Relaxed structures: Zr3NbC4

Films of Zr3NbC4 with (11-20) faces were cut to different thicknesses. Each has the bulk's composition, and bare surfaces. Indices refer to the conventional cell of the ordered crystal (R-3m). On the cubic axes of the simpler crystal in which Zr and Nb aren't told apart, (11-20) is of the type {110}. The in-plane lattice was held at the bulk's, and all atoms relaxed.

Zr3NbC4 (R-3m), relaxed in PBE (VASP):
{"group": "R-3m", "cell": {"a": 3.286, "c": 32.249}, "sites": [["C", "6c", 0, 0, 0.1241], ["C", "6c", 0, 0, 0.3722], ["Nb", "3a", 0, 0, 0], ["Zr", "3b", 0, 0, 0.5], ["Zr", "6c", 0, 0, 0.2513]]}

The (11-20) surface of Zr3NbC4 (R-3m), 4.9 Å film, relaxed in PBE (VASP):
24
Lattice="10.9159 0 0 -0.9892 5.6049 0 0 0 16.286" pbc="T T F"
C 6.488 2.141 6.529
C 3.439 3.464 6.529
Zr 5.458 0 6.586
C 9.58 0.834 6.555
Zr 2.431 1.431 6.591
Zr 7.495 4.174 6.591
C 0.346 4.771 6.555
Nb -0.495 2.802 6.738
Nb 0 0 8.143
C 3.944 0.699 8.143
Zr 7.95 1.413 8.143
C 0.97 2.072 8.143
Zr 4.963 2.802 8.143
C 8.957 3.533 8.143
Zr 1.977 4.192 8.143
C 5.983 4.906 8.143
Nb -0.495 2.802 9.548
Zr 5.458 0 9.7
C 9.58 0.834 9.731
Zr 2.431 1.431 9.695
Zr 7.495 4.174 9.695
C 0.346 4.771 9.731
C 6.488 2.141 9.757
C 3.439 3.464 9.757

The (11-20) surface of Zr3NbC4 (R-3m), 6.6 Å film, relaxed in PBE (VASP):
32
Lattice="10.9159 0 0 -0.9892 5.6049 0 0 0 17.929" pbc="T T F"
Zr 5.458 0 6.589
C 9.58 0.832 6.621
Zr 2.457 1.467 6.583
C 6.491 2.116 6.596
C 3.435 3.489 6.596
Zr 7.47 4.138 6.583
C 0.347 4.773 6.621
Nb -0.495 2.802 6.826
Nb 0 0 7.966
C 3.947 0.706 7.995
Zr 4.963 2.802 8.042
C 5.98 4.899 7.995
Zr 7.957 1.401 8.078
C 0.953 2.082 8.097
C 8.974 3.522 8.097
Zr 1.969 4.204 8.078
C 9.468 0.72 9.832
C 0.458 4.885 9.832
Zr 5.458 0 9.887
Zr 2.464 1.402 9.851
C 6.474 2.096 9.934
C 3.452 3.508 9.934
Zr 7.463 4.203 9.851
Nb -0.495 2.802 9.963
Nb 0 0 11.103
C 3.93 0.686 11.333
Zr 7.965 1.336 11.346
C 0.841 1.971 11.308
Zr 4.963 2.802 11.34
C 9.086 3.634 11.308
Zr 1.962 4.269 11.346
C 5.997 4.919 11.333

The (11-20) surface of Zr3NbC4 (R-3m), 8.2 Å film, relaxed in PBE (VASP):
40
Lattice="10.9159 0 0 -0.9892 5.6049 0 0 0 19.572" pbc="T T F"
C 6.508 2.135 6.541
C 3.418 3.47 6.541
Zr 5.458 0 6.568
C 9.615 0.851 6.592
Zr 2.431 1.469 6.59
Zr 7.496 4.135 6.59
C 0.312 4.754 6.592
Nb -0.495 2.802 6.823
C 3.951 0.701 8.02
C 5.975 4.904 8.02
Nb 0 0 8.092
Zr 7.95 1.394 8.112
C 0.952 2.088 8.143
Zr 4.963 2.802 8.092
C 8.975 3.517 8.143
Zr 1.976 4.211 8.112
Zr 5.458 0 9.786
C 9.493 0.716 9.786
Zr 2.438 1.398 9.786
C 6.463 2.098 9.786
Nb -0.495 2.802 9.786
C 3.463 3.507 9.786
Zr 7.489 4.207 9.786
C 0.433 4.889 9.786
C 0.952 2.088 11.429
C 8.975 3.517 11.429
Nb 0 0 11.48
Zr 7.95 1.394 11.46
Zr 4.963 2.802 11.48
Zr 1.976 4.211 11.46
C 3.951 0.701 11.552
C 5.975 4.904 11.552
Nb -0.495 2.802 12.749
Zr 5.458 0 13.004
C 9.615 0.851 12.98
Zr 2.431 1.469 12.982
C 6.508 2.135 13.031
C 3.418 3.47 13.031
Zr 7.496 4.135 12.982
C 0.312 4.754 12.98
